Computed properties of Ta2CrFe3 (R-3m)

The starting structure is a calculated one from the Alexandria database (agm005845382).

Method
r2SCAN: meta-GGA DFT (VASP), gave the structure
PBEsol: plane-wave DFT (VASP), relaxed for itself
PET-OMat-S: machine-learned potential, relaxed for itself
OFR2: meta-GGA DFT (VASP), at the r2SCAN geometry

Computing times, on virtual CPUs of a shared AMD EPYC server
Method | k-points | One run
r2SCAN (VASP) | 10×10×10 | not given
r2SCAN (GPAW) | 10×10×10 | 8.6 min on 8 CPUs
PBEsol (VASP) | 10×10×10 | not given
OFR2 (VASP) | 10×10×10 | not given
PET-OMat-S | n/a | under 1 s on 1 CPU
PBEsol+DMFT (w2dynamics) | 12×12×12 | not given
One run is the wall time to compute the 6-atom cell from scratch, at fixed geometry with those k-points, plus any analysis of its bands, orbitals and charges, which differs between methods. DMFT's k-points and times are for primitive cells, which can have fewer atoms, and one run covers its bands and all the iterations of its loop.

r2SCAN tends to overstate a metal's moments. OFR2 is an orbital-free form of r2SCAN, made for metals, which takes the density's Laplacian in place of the kinetic energy density. The density of states is a broadened average over interpolated bands, and can be 20% or more from the value at the Fermi level itself. The spins were started parallel, and another order may lie lower.

Structure
The crystal is trigonal (R-3m). Its primitive cell in JSON:
{"lattice_angstrom": [[2.4109, 1.392, 4.0487], [-2.4109, 1.392, 4.0487], [0.0, -2.7839, 4.0487]], "species": ["Cr", "Fe", "Fe", "Fe", "Ta", "Ta"], "fractional": [[0.0, 0.0, 0.0], [0.0, 0.0, 0.5], [0.5, 0.0, 0.0], [0.0, 0.5, 0.0], [0.3753, 0.3753, 0.3753], [0.6247, 0.6247, 0.6247]]}

Properties
Property | r2SCAN | PBEsol | PET-OMat-S | OFR2
Formation energy (eV/atom) | 0.003 | −0.223 | −0.176 | n/a
Spin moment per atom (μB) | 1.23 | 0.13 | n/a | 0.91
Volume per atom (Å³) | 13.59 | 12.55 | 13.00 | n/a
Bulk modulus (GPa) | n/a | n/a | 187 | n/a
Density of states at E_F (states/eV per atom) | 0.78 | 1.34 | n/a | 1.23

It has no band gap in r2SCAN, and the states at the Fermi level are mainly Fe d, Cr d and Ta d. Dynamical mean-field theory (PBEsol+DMFT in w2dynamics; U = 4.5 eV and J = 0.7 eV on Cr d; U = 6.6 eV and J = 0.82 eV on Fe d) describes the paramagnet at 600 K. Such results depend on U and J. The paramagnet is a Fermi liquid. It has a mass enhancement of 1.7 and unscreened d moments of up to 0.7 μB.

Stability
At 0 K, PET-OMat-S finds no imaginary vibration in a supercell of 48 atoms.